Ti2RuFeO6 (Cm)

Ti2RuFeO6 was derived from Bi2RuFeO6 (Cm; itself made from BiFeO3 by substitution) by replacing Bi by Ti.

How was it computed?
The geometry is from r2SCAN (VASP, 520 eV cutoff) under symmetry constraints. Values from PBEsol (VASP) and the machine-learned potential MACE-MPA-0 follow a separate relaxation.

Computing times, on virtual CPUs of a shared Intel Xeon server
Method | k-points | One run
r2SCAN (VASP) | 8×8×4 | 4 min on 16 CPUs
PBEsol (VASP) | 8×8×4 | 2 min on 12 CPUs
LAK (VASP) | 8×8×4 | 8.3 min on 8 CPUs
HSEsol (VASP) | 5×5×2 | 11 min on 16 CPUs
MACE-MPA-0 | n/a | under 1 s on 1 CPU
One run is the wall time to compute the 10-atom cell from scratch, at fixed geometry with those k-points, plus any analysis of its bands, orbitals and charges, which differs between methods.

An atom moved by 1.5 Å as the cell relaxed, so its bonds may not be those that it was built with. The cell's proportions changed by 62% as it relaxed. r2SCAN often misses the gap of magnetic compounds like this one. The spins were started parallel, and another order may lie lower.

What does the calculation predict?
Formation energy (eV/atom): r2SCAN gives −2.176, PBEsol gives −1.957
Spin moment per atom (μB): r2SCAN gives 0.40, PBEsol gives 0.41
Volume per atom (Å³): r2SCAN gives 14.12, PBEsol gives 14.02, MACE-MPA-0 gives 14.81
Bulk modulus (GPa): MACE-MPA-0 gives 106

It has no band gap in r2SCAN, and the states at the Fermi level are mainly Fe d and Ru d.

What is known of its stability?
At 0 K, MACE-MPA-0 finds no imaginary vibration in a supercell of 40 atoms.

Where are the atoms?
data_Ti2RuFeO6
_symmetry_space_group_name_H-M 'Cm'
_symmetry_Int_Tables_number 8
_cell_length_a 5.37
_cell_length_b 5.642
_cell_length_c 9.441
_cell_angle_alpha 90
_cell_angle_beta 99.1
_cell_angle_gamma 90
loop_
_atom_site_label
_atom_site_fract_x
_atom_site_fract_y
_atom_site_fract_z
O1 0.2152 0.2796 0.4328
O2 0.9493 0 0.1909
O3 0.1289 0.2476 0.9052
O4 0.3336 0 0.6654
Fe1 0.8976 0 0.9914
Ru1 0.4493 0 0.4782
Ti1 0.9946 0 0.3763
Ti2 0.3687 0 0.8491